Relaxed structures: LiInO2

In LiInO2, every In atom was replaced by Al, Ga or Lu. Each began in the structure of LiInO2, and the atoms and the lattice relaxed within its symmetry.

LiInO2 (R-3m), relaxed in LDA (GPAW):
{"group": "R-3m", "cell": {"a": 3.143, "c": 14.738}, "sites": [["In", "3b", 0, 0, 0.5], ["Li", "3a", 0, 0, 0], ["O", "6c", 0, 0, 0.2471]]}

LiAlO2 (R-3m), relaxed in LDA (GPAW):
{"group": "R-3m", "cell": {"a": 2.787, "c": 14.083}, "sites": [["Al", "3b", 0, 0, 0.5], ["Li", "3a", 0, 0, 0], ["O", "6c", 0, 0, 0.2389]]}

LiGaO2 (R-3m), relaxed in LDA (GPAW):
{"group": "R-3m", "cell": {"a": 2.907, "c": 14.341}, "sites": [["Ga", "3b", 0, 0, 0.5], ["Li", "3a", 0, 0, 0], ["O", "6c", 0, 0, 0.2427]]}

LiLuO2 (R-3m), relaxed in PBEsol (VASP):
{"group": "R-3m", "cell": {"a": 3.255, "c": 14.896}, "sites": [["Li", "3a", 0, 0, 0], ["Lu", "3b", 0, 0, 0.5], ["O", "6c", 0, 0, 0.2456]]}

LiLuO2 (R-3m), relaxed in LDA (GPAW):
{"group": "R-3m", "cell": {"a": 3.224, "c": 14.68}, "sites": [["Li", "3a", 0, 0, 0], ["Lu", "3b", 0, 0, 0.5], ["O", "6c", 0, 0, 0.2459]]}

LiGaO2 (R-3m), held on the lattice of LiInO2, relaxed in PBEsol (VASP):
{"group": "R-3m", "cell": {"a": 3.176, "c": 14.955}, "sites": [["Ga", "3b", 0, 0, 0.5], ["Li", "3a", 0, 0, 0], ["O", "6c", 0, 0, 0.236]]}

LiGaO2 (R-3m), held on the lattice of LiInO2, relaxed in LDA (GPAW):
{"group": "R-3m", "cell": {"a": 3.143, "c": 14.738}, "sites": [["Ga", "3b", 0, 0, 0.5], ["Li", "3a", 0, 0, 0], ["O", "6c", 0, 0, 0.2366]]}
